Relaxed structures: Mg2IrCu3

In Mg2IrCu3, every Ir atom was replaced by Ni, Zn or Au. Each began in the structure of Mg2IrCu3, and the atoms and the lattice relaxed within its symmetry.

Mg2IrCu3 (R-3m), relaxed in LDA (VASP):
{"group": "R-3m", "cell": {"a": 4.762, "c": 12.781}, "sites": [["Cu", "9d", 0, 0.5, 0.5], ["Ir", "3a", 0, 0, 0], ["Mg", "6c", 0, 0, 0.3726]]}

Mg2IrCu3 (R-3m), relaxed in mBEEF (VASP):
{"group": "R-3m", "cell": {"a": 4.82, "c": 12.729}, "sites": [["Cu", "9d", 0, 0.5, 0.5], ["Ir", "3a", 0, 0, 0], ["Mg", "6c", 0, 0, 0.3716]]}

Mg2IrCu3 (R-3m), relaxed in LAK (VASP):
{"group": "R-3m", "cell": {"a": 4.867, "c": 13.126}, "sites": [["Cu", "9d", 0, 0.5, 0.5], ["Ir", "3a", 0, 0, 0], ["Mg", "6c", 0, 0, 0.3704]]}

Mg2IrCu3 (R-3m), relaxed in HSE06 (our DFT code):
{"group": "R-3m", "cell": {"a": 4.837, "c": 13.119}, "sites": [["Cu", "9d", 0, 0.5, 0.5], ["Ir", "3a", 0, 0, 0], ["Mg", "6c", 0, 0, 0.3708]]}

Mg2NiCu3 (R-3m), relaxed in LDA (VASP):
{"group": "R-3m", "cell": {"a": 4.781, "c": 11.925}, "sites": [["Cu", "9d", 0, 0.5, 0.5], ["Mg", "6c", 0, 0, 0.3731], ["Ni", "3a", 0, 0, 0]]}

Mg2NiCu3 (R-3m), relaxed in LAK (VASP):
{"group": "R-3m", "cell": {"a": 4.921, "c": 12.28}, "sites": [["Cu", "9d", 0, 0.5, 0.5], ["Mg", "6c", 0, 0, 0.3727], ["Ni", "3a", 0, 0, 0]]}

Mg2ZnCu3 (R-3m), relaxed in r2SCAN (our DFT code):
{"group": "R-3m", "cell": {"a": 4.996, "c": 12.006}, "sites": [["Cu", "9d", 0, 0.5, 0.5], ["Mg", "6c", 0, 0, 0.376], ["Zn", "3a", 0, 0, 0]]}

Mg2ZnCu3 (R-3m), relaxed in PBEsol (our DFT code):
{"group": "R-3m", "cell": {"a": 4.977, "c": 11.973}, "sites": [["Cu", "9d", 0, 0.5, 0.5], ["Mg", "6c", 0, 0, 0.3761], ["Zn", "3a", 0, 0, 0]]}

Mg2ZnCu3 (R-3m), relaxed in LAK (VASP):
{"group": "R-3m", "cell": {"a": 5.07, "c": 12.182}, "sites": [["Cu", "9d", 0, 0.5, 0.5], ["Mg", "6c", 0, 0, 0.376], ["Zn", "3a", 0, 0, 0]]}

Mg2ZnCu3 (R-3m), relaxed in HSE06 (our DFT code):
{"group": "R-3m", "cell": {"a": 5.068, "c": 12.141}, "sites": [["Cu", "9d", 0, 0.5, 0.5], ["Mg", "6c", 0, 0, 0.376], ["Zn", "3a", 0, 0, 0]]}

Mg2AuCu3 (R-3m), relaxed in mBEEF (VASP):
{"group": "R-3m", "cell": {"a": 4.916, "c": 12.802}, "sites": [["Au", "3a", 0, 0, 0], ["Cu", "9d", 0, 0.5, 0.5], ["Mg", "6c", 0, 0, 0.3768]]}

Mg2AuCu3 (R-3m), relaxed in LAK (VASP):
{"group": "R-3m", "cell": {"a": 4.997, "c": 13.138}, "sites": [["Au", "3a", 0, 0, 0], ["Cu", "9d", 0, 0.5, 0.5], ["Mg", "6c", 0, 0, 0.3778]]}

Mg2AuCu3 (R-3m), relaxed in HSE06 (our DFT code):
{"group": "R-3m", "cell": {"a": 4.987, "c": 13.093}, "sites": [["Au", "3a", 0, 0, 0], ["Cu", "9d", 0, 0.5, 0.5], ["Mg", "6c", 0, 0, 0.3768]]}

Mg2NiCu3 (R-3m), held on the lattice of Mg2IrCu3, relaxed in r2SCAN (our DFT code):
{"group": "R-3m", "cell": {"a": 4.821, "c": 12.929}, "sites": [["Cu", "9d", 0, 0.5, 0.5], ["Mg", "6c", 0, 0, 0.3748], ["Ni", "3a", 0, 0, 0]]}

Mg2NiCu3 (R-3m), held on the lattice of Mg2IrCu3, relaxed in PBEsol (our DFT code):
{"group": "R-3m", "cell": {"a": 4.817, "c": 12.843}, "sites": [["Cu", "9d", 0, 0.5, 0.5], ["Mg", "6c", 0, 0, 0.3749], ["Ni", "3a", 0, 0, 0]]}

Mg2NiCu3 (R-3m), held on the lattice of Mg2IrCu3, relaxed in LDA (VASP):
{"group": "R-3m", "cell": {"a": 4.762, "c": 12.781}, "sites": [["Cu", "9d", 0, 0.5, 0.5], ["Mg", "6c", 0, 0, 0.3751], ["Ni", "3a", 0, 0, 0]]}

Mg2NiCu3 (R-3m), held on the lattice of Mg2IrCu3, relaxed in LAK (VASP):
{"group": "R-3m", "cell": {"a": 4.866, "c": 13.127}, "sites": [["Cu", "9d", 0, 0.5, 0.5], ["Mg", "6c", 0, 0, 0.3742], ["Ni", "3a", 0, 0, 0]]}

Mg2NiCu3 (R-3m), held on the lattice of Mg2IrCu3, relaxed in HSE06 (our DFT code):
{"group": "R-3m", "cell": {"a": 4.838, "c": 13.117}, "sites": [["Cu", "9d", 0, 0.5, 0.5], ["Mg", "6c", 0, 0, 0.3744], ["Ni", "3a", 0, 0, 0]]}
